Relaxed structures: MoNi2Ga

In MoNi2Ga, every Mo atom was replaced by V or W. Each began in the structure of MoNi2Ga, and the atoms and the lattice relaxed within its symmetry.

MoNi2Ga (P4/mmm), relaxed in LDA (GPAW):
{"group": "P4/mmm", "cell": {"a": 2.648, "c": 6.808}, "sites": [["Ga", "1b", 0, 0, 0.5], ["Mo", "1a", 0, 0, 0], ["Ni", "2h", 0.5, 0.5, 0.266]]}

MoNi2Ga (P4/mmm), relaxed in MS0 (VASP):
{"group": "P4/mmm", "cell": {"a": 2.666, "c": 6.862}, "sites": [["Ga", "1b", 0, 0, 0.5], ["Mo", "1a", 0, 0, 0], ["Ni", "2h", 0.5, 0.5, 0.2675]]}

MoNi2Ga (P4/mmm), relaxed in MS2 (VASP):
{"group": "P4/mmm", "cell": {"a": 2.667, "c": 6.879}, "sites": [["Ga", "1b", 0, 0, 0.5], ["Mo", "1a", 0, 0, 0], ["Ni", "2h", 0.5, 0.5, 0.2684]]}

VNi2Ga (P4/mmm), relaxed in PBEsol (VASP):
{"group": "P4/mmm", "cell": {"a": 2.621, "c": 6.802}, "sites": [["Ga", "1b", 0, 0, 0.5], ["Ni", "2h", 0.5, 0.5, 0.2549], ["V", "1a", 0, 0, 0]]}

VNi2Ga (P4/mmm), relaxed in MS2 (VASP):
{"group": "P4/mmm", "cell": {"a": 2.594, "c": 6.922}, "sites": [["Ga", "1b", 0, 0, 0.5], ["Ni", "2h", 0.5, 0.5, 0.2558], ["V", "1a", 0, 0, 0]]}

WNi2Ga (P4/mmm), relaxed in PBEsol (VASP):
{"group": "P4/mmm", "cell": {"a": 2.688, "c": 6.849}, "sites": [["Ga", "1b", 0, 0, 0.5], ["Ni", "2h", 0.5, 0.5, 0.2655], ["W", "1a", 0, 0, 0]]}

WNi2Ga (P4/mmm), relaxed in LDA (GPAW):
{"group": "P4/mmm", "cell": {"a": 2.671, "c": 6.751}, "sites": [["Ga", "1b", 0, 0, 0.5], ["Ni", "2h", 0.5, 0.5, 0.2656], ["W", "1a", 0, 0, 0]]}

WNi2Ga (P4/mmm), relaxed in MS0 (VASP):
{"group": "P4/mmm", "cell": {"a": 2.686, "c": 6.795}, "sites": [["Ga", "1b", 0, 0, 0.5], ["Ni", "2h", 0.5, 0.5, 0.2653], ["W", "1a", 0, 0, 0]]}

WNi2Ga (P4/mmm), relaxed in MS2 (VASP):
{"group": "P4/mmm", "cell": {"a": 2.664, "c": 6.9}, "sites": [["Ga", "1b", 0, 0, 0.5], ["Ni", "2h", 0.5, 0.5, 0.2642], ["W", "1a", 0, 0, 0]]}
